Relaxed structures: Zn3In

The outermost plane of In on both faces of a (001) film of Zn3In was replaced by Al, Cd or Pb. The film has 16 atoms in its cell. They relaxed, at the in-plane lattice that an earlier step gave it.

A (001) film of Zn3In, about 8 Å thick, relaxed in PBEsol:
16
Lattice="6.8071 -0.0009 0 -2.0349 4.855 0 0 0 19.2698" pbc="T T F"
Zn 1.208 0.506 6.409
Zn 5.454 0.919 6.358
Zn 4.48 3.245 6.358
In 1.168 3.344 6.41
In 3.362 1.409 8.467
Zn 3.371 4.267 8.505
Zn 0.279 1.602 8.632
Zn -0.697 3.93 8.632
Zn 5.469 0.924 10.637
Zn 4.493 3.252 10.637
Zn 1.401 0.587 10.765
In 1.41 3.445 10.803
In 3.604 1.511 12.86
Zn 0.293 1.61 12.912
Zn -0.682 3.935 12.912
Zn 3.565 4.348 12.861

A (001) film of Zn3In, about 8 Å thick, with Al for the outermost In, relaxed in PBEsol:
16
Lattice="6.8071 -0.0009 0 -2.0349 4.855 0 0 0 19.556" pbc="T T F"
Zn 0.722 0.303 6.357
Al 0.198 2.937 6.886
In 2.883 1.208 7.46
Zn 5.509 0.854 7.666
Zn 4.472 3.329 7.666
Zn 2.104 3.736 8.717
Zn 0.614 1.672 9.283
Zn -0.413 4.12 9.283
Zn 5.185 0.734 10.273
Zn 4.159 3.183 10.273
Zn 2.668 1.118 10.839
Zn 0.3 1.525 11.89
Zn -0.737 4 11.89
In 1.889 3.646 12.096
Al 4.574 1.917 12.67
Zn 4.05 4.551 13.198

A (001) film of Zn3In, about 8 Å thick, with Al for the outermost In, relaxed in r2SCAN:
16
Lattice="6.8071 -0.0009 0 -2.0349 4.855 0 0 0 19.556" pbc="T T F"
Zn 0.688 0.288 6.334
Al 0.175 2.927 6.891
In 2.864 1.2 7.387
Zn 5.489 0.85 7.659
Zn 4.455 3.318 7.659
Zn 2.102 3.735 8.71
Zn 0.618 1.665 9.27
Zn -0.414 4.128 9.27
Zn 5.186 0.726 10.286
Zn 4.154 3.189 10.286
Zn 2.67 1.119 10.846
Zn 0.318 1.536 11.897
Zn -0.717 4.005 11.897
In 1.908 3.654 12.169
Al 4.597 1.927 12.665
Zn 4.084 4.566 13.222

A (001) film of Zn3In, about 8 Å thick, with Cd for the outermost In, relaxed in PBEsol:
16
Lattice="6.8071 -0.0009 0 -2.0349 4.855 0 0 0 19.556" pbc="T T F"
Zn 6.042 1.189 6.489
Zn 5.084 3.474 6.489
Zn 1.679 0.704 6.614
Cd 1.215 3.363 6.79
In 3.704 1.552 8.235
Zn 3.589 4.358 8.374
Zn 0.537 1.667 8.994
Zn -0.47 4.069 8.994
Zn 5.242 0.785 10.562
Zn 4.235 3.187 10.562
Zn 1.183 0.496 11.182
In 1.068 3.302 11.321
Cd 3.557 1.491 12.766
Zn 3.094 4.151 12.942
Zn -0.312 1.38 13.067
Zn -1.27 3.665 13.067

A (001) film of Zn3In, about 8 Å thick, with Pb for the outermost In, relaxed in PBEsol:
16
Lattice="6.8071 -0.0009 0 -2.0349 4.855 0 0 0 19.556" pbc="T T F"
Pb 0.246 2.957 6.138
Zn 4.557 0.516 6.432
Zn 3.563 2.887 6.432
Zn 0.269 0.113 6.569
Zn 0.264 1.602 8.729
Zn -0.707 3.92 8.729
Zn 3.399 4.279 8.715
In 3.308 1.386 8.799
Zn 1.373 0.576 10.841
Zn 5.48 0.934 10.826
Zn 4.508 3.252 10.826
In 1.464 3.468 10.757
Zn 4.503 4.741 12.987
Zn 1.209 1.967 13.124
Zn 0.215 4.338 13.124
Pb 4.527 1.897 13.418

A (001) film of Zn3In, about 8 Å thick, with Pb for the outermost In, relaxed in r2SCAN:
16
Lattice="6.8071 -0.0009 0 -2.0349 4.855 0 0 0 19.556" pbc="T T F"
Pb 0.169 2.925 6.059
Zn 4.502 0.486 6.424
Zn 3.503 2.869 6.424
Zn 0.217 0.091 6.55
Zn 0.298 1.612 8.692
Zn -0.677 3.937 8.692
Zn 3.431 4.292 8.735
In 3.351 1.405 8.823
In 1.421 3.449 10.732
Zn 1.342 0.562 10.821
Zn 5.449 0.917 10.864
Zn 4.475 3.242 10.864
Zn 4.556 4.763 13.006
Zn 1.269 1.985 13.132
Zn 0.271 4.368 13.132
Pb 4.603 1.929 13.497
